K2AuF5 (Cmcm)

K2AuF5 was derived from Li2AgF5 (Cmcm) by replacing Ag by Au, then replacing Li by K.

How was it computed?
The geometry is from PBE+D3(BJ) (our DFT code, 420 eV cutoff) under symmetry constraints. Single-point runs followed with the hybrid HSE06@PBE (GPAW) and r2SCAN+D4+SOC (our DFT code).

Computing times, on virtual CPUs of a shared Intel Xeon (Granite Rapids) server
Method | k-points | One run
PBE+D3(BJ) (our DFT code) | 6×6×3 | 2.8 min on 1 CPU
r2SCAN+D4+SOC (our DFT code) | 6×6×3 | 9.5 min on 4 CPUs
HSE06@PBE (GPAW) | 3×3×2 | not given
One run is the wall time to compute the 16-atom cell from scratch, at fixed geometry with those k-points, plus any analysis of its bands, orbitals and charges, which differs between methods.

An atom moved by 1.1 Å as the cell relaxed, so its bonds may not be those that it was built with. The HSE06@PBE k-mesh misses a band edge, which was reached by a step of 0.17 eV along the PBE+D3(BJ) bands.

Where are the atoms?
Orthorhombic, Cmcm (No. 63), with a = 5.202 Å, b = 12.251 Å, c = 11.456 Å
K 8f (0, 0.1530, 0.5825)
F 8f (0, 0.2797, 0.1235), 8f (0, 0.0562, 0.1282), 4c (0, 0.7221, 1/4)
Au 4c (0, 0.1688, 1/4)

K has 6 F at 2.45 to 2.82 Å; Au has 4 F at 1.96 to 1.99 Å.

What does the calculation predict?
Property | Method and value
Band gap (eV) | PBE+D3(BJ) gives 0.76, HSE06@PBE gives 2.75, r2SCAN+D4+SOC gives 1.14
Formation energy (eV/atom) | PBE+D3(BJ) gives −1.941
Volume per atom (Å³) | PBE+D3(BJ) gives 22.82
Highest TO phonon at Γ (cm⁻¹) | PBE+D3(BJ) gives 563

In PBE+D3(BJ) the gap is nearly direct; the valence edge is mainly F p and Au d; the conduction edge is mainly Au d and F p. Local-orbital LDA in the program SIESTA disagrees on the volume per atom, giving 20.15 Å³.

What is known of its stability?
At 0 K, PBE+D3(BJ) finds almost no stiffness against one strain.